Relaxed structures: Ru2CoNiSi8

Biaxial strain was applied to Ru2CoNiSi8 in the (001) plane. Positive strain is tensile. Indices refer to the conventional cell of the ordered crystal (C2/m). The atoms and the rest of the lattice relaxed, so that the only stress is the imposed one.

Ru2CoNiSi8 (C2/m), relaxed in r2SCAN (VASP):
{"group": "C2/m", "cell": {"a": 13.918, "b": 3.807, "c": 6.318, "beta": 100.66}, "sites": [["Co", "2d", 0, 0.5, 0.5], ["Ni", "2a", 0, 0, 0], ["Ru", "4i", 0.2487, 0.5, 0.287], ["Si", "4i", 0.0605, 0, 0.6862], ["Si", "4i", 0.0649, 0.5, 0.1868], ["Si", "4i", 0.158, 0.5, 0.5717], ["Si", "4i", 0.1812, 0, 0.054]]}

Ru2CoNiSi8 (C2/m), -1% biaxial strain in the (001) plane, relaxed in PBE (GPAW):
{"group": "C2/m", "cell": {"a": 13.929, "b": 3.806, "c": 6.43, "beta": 100.19}, "sites": [["Co", "2d", 0, 0.5, 0.5], ["Ni", "2a", 0, 0, 0], ["Ru", "4i", 0.2484, 0.5, 0.2844], ["Si", "4i", 0.0605, 0, 0.6874], ["Si", "4i", 0.065, 0.5, 0.1879], ["Si", "4i", 0.1593, 0.5, 0.5705], ["Si", "4i", 0.1813, 0, 0.0529]]}

Ru2CoNiSi8 (C2/m), +1% biaxial strain in the (001) plane, relaxed in PBE (GPAW):
{"group": "C2/m", "cell": {"a": 14.211, "b": 3.883, "c": 6.302, "beta": 101.16}, "sites": [["Co", "2d", 0, 0.5, 0.5], ["Ni", "2a", 0, 0, 0], ["Ru", "4i", 0.2486, 0.5, 0.2879], ["Si", "4i", 0.0617, 0, 0.686], ["Si", "4i", 0.066, 0.5, 0.1849], ["Si", "4i", 0.1587, 0.5, 0.5739], ["Si", "4i", 0.1821, 0, 0.0561]]}

Ru2CoNiSi8 (C2/m), +2% biaxial strain in the (001) plane, relaxed in PBE (GPAW):
{"group": "C2/m", "cell": {"a": 14.351, "b": 3.922, "c": 6.249, "beta": 101.68}, "sites": [["Co", "2d", 0, 0.5, 0.5], ["Ni", "2a", 0, 0, 0], ["Ru", "4i", 0.2486, 0.5, 0.2891], ["Si", "4i", 0.0623, 0, 0.6856], ["Si", "4i", 0.0663, 0.5, 0.1837], ["Si", "4i", 0.1586, 0.5, 0.575], ["Si", "4i", 0.1826, 0, 0.0577]]}

Ru2CoNiSi8 (C2/m), +2% biaxial strain in the (001) plane, relaxed in r2SCAN (VASP):
{"group": "C2/m", "cell": {"a": 14.2, "b": 3.884, "c": 6.206, "beta": 101.64}, "sites": [["Co", "2d", 0, 0.5, 0.5], ["Ni", "2a", 0, 0, 0], ["Ru", "4i", 0.2487, 0.5, 0.2896], ["Si", "4i", 0.062, 0, 0.6852], ["Si", "4i", 0.0657, 0.5, 0.1842], ["Si", "4i", 0.1576, 0.5, 0.5743], ["Si", "4i", 0.1819, 0, 0.0573]]}

Ru2CoNiSi8 (C2/m), +2% biaxial strain in the (001) plane, other dimensions held, relaxed in PBE (GPAW):
{"group": "C2/m", "cell": {"a": 14.351, "b": 3.922, "c": 6.365, "beta": 100.89}, "sites": [["Co", "2d", 0, 0.5, 0.5], ["Ni", "2a", 0, 0, 0], ["Ru", "4i", 0.249, 0.5, 0.2875], ["Si", "4i", 0.0617, 0, 0.6859], ["Si", "4i", 0.0661, 0.5, 0.1848], ["Si", "4i", 0.1587, 0.5, 0.5724], ["Si", "4i", 0.1831, 0, 0.0566]]}
